HfZr3Ru2N6 (P-3m1)

This crystal was modelled from HfZr3Mo2N6 (P-3m1; itself made from MoN by substitution) by replacing Mo by Ru.

How was it computed?
PBEsol: plane-wave DFT (Quantum ESPRESSO), gave the structure
MACE-MPA-0: machine-learned potential, relaxed for itself
r2SCAN: meta-GGA DFT (VASP), at the PBEsol geometry
PBE: plane-wave DFT (VASP), relaxed for itself

Computing times, on virtual CPUs of a shared server
Method | k-points | One run
PBEsol (Quantum ESPRESSO) | 12×12×2 | 7 min on 8 CPUs
PBE (VASP) | 12×12×2 | not given
r2SCAN (VASP) | 12×12×2 | not given
MACE-MPA-0 | n/a | under 1 s on 1 CPU
One run is the wall time to compute the 12-atom cell from scratch, at fixed geometry with those k-points, plus any analysis of its bands, orbitals and charges, which differs between methods.

The density of states is a broadened average over interpolated bands, and can be 20% or more from the value at the Fermi level itself.

Where are the atoms?
The crystal is trigonal (P-3m1). Its primitive cell in extended XYZ format, in Å:
12
Lattice="0 -2.6927 1.5546 0 2.6927 1.5546 -16.4414 0 0" pbc="T T T"
N -1.348 -0.898 1.555
N -4.085 0.898 1.555
N -6.627 -0.898 1.555
N -9.814 0.898 1.555
N -12.357 -0.898 1.555
N -15.093 0.898 1.555
Zr -2.883 0 0
Zr -8.221 0 0
Zr -13.558 0 0
Ru -5.616 0 0
Ru -10.826 0 0
Hf 0 0 0

What does the calculation predict?
Property | PBEsol | MACE-MPA-0 | r2SCAN | PBE
Formation energy (eV/atom) | −0.894 | −0.792 | n/a | −0.737
Volume per atom (Å³) | 11.47 | 11.72 | n/a | 11.96
Bulk modulus (GPa) | n/a | 235 | n/a | n/a
Density of states within 0.4 eV of E_F (states/eV per atom) | 0.48 | n/a | 0.41 | 0.44

It has no band gap in PBEsol, and the states at the Fermi level are mainly Ru d and Zr d. Local-orbital PBEsol in the program SIESTA disagrees on the formation energy, giving −1.127 eV/atom.

What is known of its stability?
At 0 K, MACE-MPA-0 finds no imaginary vibration in a supercell of 48 atoms.